Crystal record: Sn2HfTiO6 (Amm2)

This crystal was derived from Pb2HfTiO6 (Amm2; itself made from BaTiO3 by substitution) by replacing Pb by Sn.

Method
Structure relaxed by PBEsol in the program VASP. Also run on that structure: the hybrid HSE06 (VASP). Relaxed separately: the machine-learned potential MACE-MPA-0 and LAK (VASP).

Structure
data_Sn2HfTiO6
_symmetry_space_group_name_H-M 'Amm2'
_symmetry_Int_Tables_number 38
_cell_length_a 7.823
_cell_length_b 5.735
_cell_length_c 5.927
_cell_angle_alpha 90
_cell_angle_beta 90
_cell_angle_gamma 90
loop_
_atom_site_label
_atom_site_fract_x
_atom_site_fract_y
_atom_site_fract_z
O1 0 0.2308 0.2221
O2 0.261 0 0.4504
O3 0.5 0.2415 0.2082
Ti1 0.5 0 0.5286
Hf1 0 0 0.5099
Sn1 0.2583 0 0.0799

Hf has 6 O at 1.99 to 2.16 Å; Ti has 6 O at 1.83 to 2.35 Å; Sn has 5 O at 2.20 to 2.56 Å.

Stability
At 0 K, PBEsol finds it unstable, with imaginary vibration at the zone centre (down to 100i cm⁻¹).

Properties
Band gap (eV): PBEsol gives 1.92, HSE06 gives 2.99, LAK gives 2.23
Formation energy (eV/atom): PBEsol gives −2.498, MACE-MPA-0 gives −2.557, LAK gives −2.669
Volume per atom (Å³): PBEsol gives 13.30, MACE-MPA-0 gives 14.18, LAK gives 13.89
Harmonic-mean hole mass (m_e): LAK gives 0.55
Mean electronic permittivity: PBEsol gives 6.74
Highest TO phonon at Γ (cm⁻¹): PBEsol gives 730, MACE-MPA-0 gives 646

In PBEsol the gap is direct; the valence edge is mainly O p and Sn s; the conduction edge is mainly Ti d.

Computing times, on virtual CPUs of a shared server
Method | k-points | One run
PBEsol (VASP) | 3×7×7 | 2.6 min on 1 CPU
LAK (VASP) | 3×7×7 | 2.9 min on 2 CPUs
HSE06 (VASP) | 2×4×4 | 8.6 min on 6 CPUs
MACE-MPA-0 | n/a | under 1 s on 1 CPU
One run is the wall time to compute the 10-atom cell from scratch, at fixed geometry with those k-points, plus any analysis of its bands, orbitals and charges, which differs between methods.